Relaxed structures: GeSi2O6

In GeSi2O6, one Ge atom in 4 was replaced by Al or Ga. All runs used one cell of 36 atoms, in which the atoms and the lattice relaxed.

Al substituting for Ge in GeSi2O6 (C2), 1 in 4, spin-polarized, relaxed in PBEsol (VASP):
36
Lattice="0.0151 4.9441 5.52 0.0151 -4.9441 5.52 8.7698 0 0.0234" pbc="T T T"
O 5.021 -0.803 1.28
Si 6.43 -1.32 1.865
Si 2.015 1.14 1.876
O 1.822 -0.355 2.49
O 6.261 2.122 2.465
O 6.904 -0.355 3.093
O 2.478 2.106 3.111
Si 2.352 -1.325 3.683
Si 6.737 1.151 3.68
O 8.227 -3.329 4.236
O 3.801 -0.831 4.237
O 8.183 1.62 4.259
O 5.669 -3.752 4.841
O 1.285 -1.294 4.918
O 5.645 1.201 4.89
O 1.243 3.676 4.875
Al 4.4 -4.728 5.532
Ge 0.015 -2.319 5.52
Ge 4.4 0.169 5.532
Ge 0.015 2.631 5.52
O 7.515 -1.294 6.145
O 3.131 -3.752 6.223
O 3.155 1.201 6.174
O 7.557 3.676 6.188
O 0.574 -3.329 6.827
O 5 -0.831 6.826
O 0.617 1.62 6.804
Si 6.448 -1.325 7.38
Si 2.063 1.151 7.383
O 1.896 -0.355 7.971
O 6.322 2.106 7.952
O 6.978 -0.355 8.573
O 2.539 2.122 8.598
Si 2.37 -1.32 9.199
Si 6.785 1.14 9.187
O 3.779 -0.803 9.783

Ga substituting for Ge in GeSi2O6 (C2), 1 in 4, spin-polarized, relaxed in PBEsol (VASP):
36
Lattice="0.0268 4.9357 5.5228 0.0268 -4.9357 5.5228 8.7678 0 0.0419" pbc="T T T"
O 4.99 -0.848 1.373
Si 6.442 -1.311 1.895
Si 1.985 1.134 1.88
O 1.84 -0.37 2.48
O 6.263 2.105 2.481
O 6.943 -0.359 3.123
O 2.434 2.093 3.122
Si 2.365 -1.333 3.686
Si 6.755 1.148 3.703
O 8.275 -3.338 4.245
O 3.811 -0.837 4.247
O 8.195 1.644 4.279
O 5.74 -3.677 4.887
O 1.292 -1.289 4.918
O 5.662 1.189 4.911
O 1.268 3.697 4.892
Ga 4.411 -4.726 5.544
Ge 0.027 -2.318 5.523
Ge 4.411 0.159 5.544
Ge 0.027 2.654 5.523
O 3.082 -3.677 6.201
O 7.529 -1.289 6.169
O 3.16 1.189 6.177
O 7.553 3.697 6.195
O 0.547 -3.338 6.843
O 5.011 -0.837 6.841
O 0.627 1.644 6.809
Si 6.456 -1.333 7.401
Si 2.066 1.148 7.385
O 1.878 -0.359 7.964
O 6.387 2.093 7.965
O 6.982 -0.37 8.608
O 2.558 2.105 8.606
Si 2.38 -1.311 9.193
Si 6.836 1.134 9.207
O 3.831 -0.848 9.714
